TiTa2Mo (P42/mmc)

This crystal was modelled from TiTa2Mo (Immm; itself a constructed crystal) by relaxing it anew from a structure of space group Fm-3m, then rearranging the Ti and Mo atoms into a pattern of space group P42/mmc.

Method
We optimised the atoms and lattice with plane-wave r2SCAN in VASP, keeping the symmetry. For comparison we relaxed it with PBEsol (VASP) and the machine-learned potential PET-MAD-S 1.6.

Computing times, on virtual CPUs of a shared Intel Xeon server
Method | k-points | One run
r2SCAN (VASP) | 5×5×5 | not given
r2SCAN (GPAW) | 5×5×5 | 26 min on 8 CPUs
PBEsol (VASP) | 5×5×5 | not given
rMS-RPBEl (VASP) | 5×5×5 | not given
PET-MAD-S 1.6 | n/a | under 1 s on 1 CPU
One run is the wall time to compute the 16-atom cell from scratch, at fixed geometry with those k-points, plus any analysis of its bands, orbitals and charges, which differs between methods.

The density of states is a broadened average over interpolated bands, and can be 20% or more from the value at the Fermi level itself.

Structure
The crystal is tetragonal (P42/mmc). Its primitive cell in fractional coordinates:
a, b, c = 6.5, 6.5, 6.47 Å; α, β, γ = 90°, 90°, 90°
Ti 0 0 0
Ti 0 0.5 0.5
Ti 0.5 0.5 0.5
Ti 0 0.5 0
Mo 0.5 0 0.5
Mo 0.5 0.5 0
Mo 0.5 0 0
Mo 0 0 0.5
Ta 0.2563 0.2437 0.25
Ta 0.2563 0.7563 0.75
Ta 0.7437 0.2437 0.75
Ta 0.7437 0.7563 0.25
Ta 0.7437 0.7563 0.75
Ta 0.7437 0.2437 0.25
Ta 0.2563 0.7563 0.25
Ta 0.2563 0.2437 0.75

Stability
At 0 K, PET-MAD-S 1.6 finds no imaginary vibration at the zone centre. In r2SCAN another ordering, of space group P4/mmm, lies 11 meV/atom lower.

Properties
Method | Formation energy (eV/atom) | Volume per atom (Å³) | Bulk modulus (GPa) | Density of states within 0.4 eV of E_F (states/eV per atom)
r2SCAN | −0.045 | 17.08 | n/a | 1.27
PBEsol | −0.050 | 16.62 | n/a | 1.31
PET-MAD-S 1.6 | −0.096 | 17.24 | 145 | n/a

It has no band gap in r2SCAN, and the states at the Fermi level are mainly Ta d and Ti d.